Relaxed structures: NbTi3Si2Ge2

Hydrostatic pressure was applied to NbTi3Si2Ge2. The atoms and the lattice relaxed at each pressure.

NbTi3Si2Ge2 (Pmmm), at 2.5 GPa, relaxed in PBEsol (Quantum ESPRESSO):
{"group": "Pmmm", "cell": {"a": 3.587, "b": 4.437, "c": 7.495}, "sites": [["Ge", "2t", 0.5, 0.5, 0.2562], ["Nb", "1e", 0, 0.5, 0], ["Si", "2q", 0, 0, 0.2507], ["Ti", "1b", 0.5, 0, 0], ["Ti", "1d", 0.5, 0, 0.5], ["Ti", "1g", 0, 0.5, 0.5]]}

NbTi3Si2Ge2 (Pmmm), at 5 GPa, relaxed in PBEsol (Quantum ESPRESSO):
{"group": "Pmmm", "cell": {"a": 3.569, "b": 4.394, "c": 7.481}, "sites": [["Ge", "2t", 0.5, 0.5, 0.2563], ["Nb", "1e", 0, 0.5, 0], ["Si", "2q", 0, 0, 0.2509], ["Ti", "1b", 0.5, 0, 0], ["Ti", "1d", 0.5, 0, 0.5], ["Ti", "1g", 0, 0.5, 0.5]]}

NbTi3Si2Ge2 (Pmmm), at 7.5 GPa, relaxed in PBEsol (Quantum ESPRESSO):
{"group": "Pmmm", "cell": {"a": 3.552, "b": 4.355, "c": 7.467}, "sites": [["Ge", "2t", 0.5, 0.5, 0.2564], ["Nb", "1e", 0, 0.5, 0], ["Si", "2q", 0, 0, 0.2511], ["Ti", "1b", 0.5, 0, 0], ["Ti", "1d", 0.5, 0, 0.5], ["Ti", "1g", 0, 0.5, 0.5]]}
